Relaxed structures: VCo3

In VCo3, one V atom in 8 was replaced by Al, Ni or Pd. All runs used one cell of 32 atoms, in which the atoms and the lattice relaxed.

Al substituting for V in VCo3 (Pm-3m), 1 in 8, relaxed in r2SCAN:
{"group": "Pm-3m", "cell": {"a": 6.956}, "sites": [["Al", "1a", 0, 0, 0], ["Co", "12i", 0, 0.2521, 0.2521], ["Co", "12j", 0.2504, 0.2504, 0.5], ["V", "1b", 0.5, 0.5, 0.5], ["V", "3c", 0, 0.5, 0.5], ["V", "3d", 0, 0, 0.5]]}

Al substituting for V in VCo3 (Pm-3m), 1 in 8, relaxed in PBEsol:
{"group": "Pm-3m", "cell": {"a": 6.937}, "sites": [["Al", "1a", 0, 0, 0], ["Co", "12i", 0, 0.2523, 0.2523], ["Co", "12j", 0.2505, 0.2505, 0.5], ["V", "1b", 0.5, 0.5, 0.5], ["V", "3c", 0, 0.5, 0.5], ["V", "3d", 0, 0, 0.5]]}

Al substituting for V in VCo3 (Pm-3m), 1 in 8, relaxed in r2SCAN+rVV10:
{"group": "Pm-3m", "cell": {"a": 6.937}, "sites": [["Al", "1a", 0, 0, 0], ["Co", "12i", 0, 0.2521, 0.2521], ["Co", "12j", 0.2504, 0.2504, 0.5], ["V", "1b", 0.5, 0.5, 0.5], ["V", "3c", 0, 0.5, 0.5], ["V", "3d", 0, 0, 0.5]]}

Ni substituting for V in VCo3 (Pm-3m), 1 in 8, spin-polarized, relaxed in r2SCAN (doubtful):
{"group": "Pm-3m", "cell": {"a": 7.029}, "sites": [["Co", "12i", 0, 0.2469, 0.2469], ["Co", "12j", 0.2492, 0.2492, 0.5], ["Ni", "1a", 0, 0, 0], ["V", "1b", 0.5, 0.5, 0.5], ["V", "3c", 0, 0.5, 0.5], ["V", "3d", 0, 0, 0.5]]}

Ni substituting for V in VCo3 (Pm-3m), 1 in 8, spin-polarized, relaxed in PBEsol:
{"group": "Pm-3m", "cell": {"a": 6.927}, "sites": [["Co", "12i", 0, 0.249, 0.249], ["Co", "12j", 0.2501, 0.2501, 0.5], ["Ni", "1a", 0, 0, 0], ["V", "1b", 0.5, 0.5, 0.5], ["V", "3c", 0, 0.5, 0.5], ["V", "3d", 0, 0, 0.5]]}

Ni substituting for V in VCo3 (Pm-3m), 1 in 8, spin-polarized, relaxed in r2SCAN+rVV10 (doubtful):
{"group": "Pm-3m", "cell": {"a": 7.006}, "sites": [["Co", "12i", 0, 0.247, 0.247], ["Co", "12j", 0.2493, 0.2493, 0.5], ["Ni", "1a", 0, 0, 0], ["V", "1b", 0.5, 0.5, 0.5], ["V", "3c", 0, 0.5, 0.5], ["V", "3d", 0, 0, 0.5]]}

Pd substituting for V in VCo3 (Pm-3m), 1 in 8, relaxed in r2SCAN:
{"group": "Pm-3m", "cell": {"a": 6.976}, "sites": [["Co", "12i", 0, 0.2536, 0.2536], ["Co", "12j", 0.2509, 0.2509, 0.5], ["Pd", "1a", 0, 0, 0], ["V", "1b", 0.5, 0.5, 0.5], ["V", "3c", 0, 0.5, 0.5], ["V", "3d", 0, 0, 0.5]]}

Pd substituting for V in VCo3 (Pm-3m), 1 in 8, relaxed in PBEsol:
{"group": "Pm-3m", "cell": {"a": 6.955}, "sites": [["Co", "12i", 0, 0.2533, 0.2533], ["Co", "12j", 0.2509, 0.2509, 0.5], ["Pd", "1a", 0, 0, 0], ["V", "1b", 0.5, 0.5, 0.5], ["V", "3c", 0, 0.5, 0.5], ["V", "3d", 0, 0, 0.5]]}

Pd substituting for V in VCo3 (Pm-3m), 1 in 8, relaxed in r2SCAN+rVV10:
{"group": "Pm-3m", "cell": {"a": 6.956}, "sites": [["Co", "12i", 0, 0.2534, 0.2534], ["Co", "12j", 0.2509, 0.2509, 0.5], ["Pd", "1a", 0, 0, 0], ["V", "1b", 0.5, 0.5, 0.5], ["V", "3c", 0, 0.5, 0.5], ["V", "3d", 0, 0, 0.5]]}

Pd substituting for V in VCo3 (Pm-3m), 1 in 8, relaxed in HSE06:
{"group": "Pm-3m", "cell": {"a": 6.945}, "sites": [["Co", "12i", 0, 0.2549, 0.2549], ["Co", "12j", 0.2507, 0.2507, 0.5], ["Pd", "1a", 0, 0, 0], ["V", "1b", 0.5, 0.5, 0.5], ["V", "3c", 0, 0.5, 0.5], ["V", "3d", 0, 0, 0.5]]}

Pd substituting for V in VCo3 (Pm-3m), 1 in 8, relaxed in HISS:
{"group": "Pm-3m", "cell": {"a": 6.911}, "sites": [["Co", "12i", 0, 0.2554, 0.2554], ["Co", "12j", 0.251, 0.251, 0.5], ["Pd", "1a", 0, 0, 0], ["V", "1b", 0.5, 0.5, 0.5], ["V", "3c", 0, 0.5, 0.5], ["V", "3d", 0, 0, 0.5]]}
